Computed properties of LaScNi2Al4 (Amm2)

This crystal was built from YScNi2Al4 (Amm2) by replacing Y by La.

How was it computed?
Structure relaxed by r2SCAN in our DFT code. Relaxed separately: PBEsol (our DFT code).

Computing times, on virtual CPUs of a shared AMD EPYC server
Method | k-points | One run
r2SCAN (our DFT code) | 5×9×9 | 85 s on 1 CPU
PBEsol (our DFT code) | 5×9×9 | 57 s on 1 CPU
r2SCAN-L (VASP) | 5×9×9 | not given
HSE06 (our DFT code) | 4×7×7 | 91 s on 4 CPUs
HISS+SOC (our DFT code) | 4×7×7 | 3.9 min on 12 CPUs
One run is the wall time to compute the 8-atom cell from scratch, at fixed geometry with those k-points, plus any analysis of its bands, orbitals and charges, which differs between methods.

The properties listed below are for a state with no moment on Ni. The resistivity is only the part that phonons cause in a perfect, ordered crystal, by the Boltzmann equation with harmonic phonons and no thermal expansion. In tests, half of 74 compounds measured 1.1 to 2 times r2SCAN's value, or 1.2 to 2.1 times PBEsol's, in part from their defects. A quarter measured more, carbides often several times as much, and a few about a third less than was computed. The mean over directions is the inverse of the mean conductivity, and is near a polycrystal's value.

Where are the atoms?
{"space_group": "Amm2 (No. 38)", "abc_angstrom": [6.943, 4.074, 10.045], "angles": [90, 90, 90], "sites": [["Al", "4c", 0.2085, 0, 0.7225], ["Al", "4c", 0.3138, 0, 0.4006], ["Sc", "2b", 0.5, 0, 0.1218], ["Ni", "2a", 0, 0, 0.2819], ["Ni", "2b", 0.5, 0, 0.8528], ["La", "2a", 0, 0, 0.0063]]}

What does the calculation predict?
Method | Formation energy (eV/atom) | Volume per atom (Å³) | Resistivity from phonons at 300 K (mean over directions), in μΩ cm | Bulk modulus (GPa)
r2SCAN | −0.585 | 17.76 | 67.6 | n/a
PBEsol | −0.570 | 17.23 | 70.6 | 90

It has no band gap in r2SCAN, and the states at the Fermi level are mainly Al p, La d and Sc d. It has none in HSE06 or HISS+SOC either. MS2 in the program GPAW has no result, as it didn't converge within the allowed steps.

What is known of its stability?
At 0 K, r2SCAN finds no imaginary vibration in a supercell of 256 atoms.